Relaxed structures: PtPdTe3S

Sheets with different numbers of (0001) layers were taken from layered PtPdTe3S, stacked as in the bulk. Indices refer to the conventional cell of the ordered crystal (P3m1). Each sheet stands free in vacuum, and its atoms and in-plane lattice relaxed.

PtPdTe3S (P3m1), relaxed in r2SCAN+D3(BJ) (our DFT code):
{"group": "P3m1", "cell": {"a": 3.948, "c": 10.006}, "sites": [["Pd", "1b", "1/3", "2/3", 0.4812], ["Pt", "1b", "1/3", "2/3", 0.0105], ["S", "1a", 0, 0, 0.3691], ["Te", "1a", 0, 0, 0.8703], ["Te", "1c", "2/3", "1/3", 0.1519], ["Te", "1c", "2/3", "1/3", 0.617]]}

PtPdTe3S (P3m1), relaxed in rev-vdW-DF2 (CP2K):
{"group": "P3m1", "cell": {"a": 3.988, "c": 10.333}, "sites": [["Pd", "1b", "1/3", "2/3", 0.4763], ["Pt", "1b", "1/3", "2/3", 0.0132], ["S", "1a", 0, 0, 0.3691], ["Te", "1a", 0, 0, 0.8733], ["Te", "1c", "2/3", "1/3", 0.1545], ["Te", "1c", "2/3", "1/3", 0.6136]]}

A sheet of PtPdTe3S (P3m1), 1 layer, relaxed in r2SCAN+D3(BJ) (our DFT code):
6
Lattice="3.9197 0 0 -1.9599 3.3946 0 0 0 21.0618" pbc="T T F"
S 0 2.263 6.586
Pd 0 0 7.71
Te 1.96 1.132 9.035
Te 0 2.263 11.647
Pt 0 0 13.049
Te 1.96 1.132 14.501

A sheet of PtPdTe3S (P3m1), 1 layer, relaxed in rVV10 (our DFT code):
6
Lattice="3.9959 0 0 -1.9979 3.4605 0 0 0 21.0618" pbc="T T F"
S 0 2.307 6.496
Pd 0 0 7.63
Te 1.998 1.154 8.988
Te 0 2.307 11.685
Pt 0 0 13.123
Te 1.998 1.154 14.606

A sheet of PtPdTe3S (P3m1), 1 layer, relaxed in rev-vdW-DF2 (CP2K):
6
Lattice="3.9603 0 0 -1.9801 3.4297 0 0 0 21.0618" pbc="T T F"
S 0 2.286 6.479
Pd 0 0 7.592
Te 1.98 1.143 8.982
Te 0 2.286 11.701
Pt 0 0 13.144
Te 1.98 1.143 14.631

A sheet of PtPdTe3S (P3m1), 2 layers, relaxed in r2SCAN+D3(BJ) (our DFT code):
12
Lattice="3.9307 0 0 -1.9654 3.4041 0 0 0 31.3567" pbc="T T F"
S 0 2.269 6.722
Pd 0 0 7.832
Te 1.965 1.135 9.15
Te 0 2.269 11.742
Pt 0 0 13.149
Te 1.965 1.135 14.577
S 0 2.269 16.744
Pd 0 0 17.876
Te 1.965 1.135 19.254
Te 0 2.269 21.843
Pt 0 0 23.248
Te 1.965 1.135 24.689

A sheet of PtPdTe3S (P3m1), 2 layers, relaxed in rVV10 (our DFT code):
12
Lattice="4.0107 0 0 -2.0054 3.4734 0 0 0 31.3567" pbc="T T F"
S 0 2.316 6.498
Pd 0 0 7.617
Te 2.005 1.158 8.966
Te 0 2.316 11.643
Pt 0 0 13.085
Te 2.005 1.158 14.55
S 0 2.316 16.78
Pd 0 0 17.937
Te 2.005 1.158 19.342
Te 0 2.316 22.021
Pt 0 0 23.46
Te 2.005 1.158 24.928

A sheet of PtPdTe3S (P3m1), 2 layers, relaxed in rev-vdW-DF2 (CP2K):
12
Lattice="3.9726 0 0 -1.9863 3.4403 0 0 0 31.3567" pbc="T T F"
S 0 2.294 6.459
Pd 0 0 7.558
Te 1.986 1.147 8.942
Te 0 2.294 11.647
Pt 0 0 13.095
Te 1.986 1.147 14.57
S 0 2.294 16.781
Pd 0 0 17.899
Te 1.986 1.147 19.333
Te 0 2.294 22.06
Pt 0 0 23.504
Te 1.986 1.147 24.979
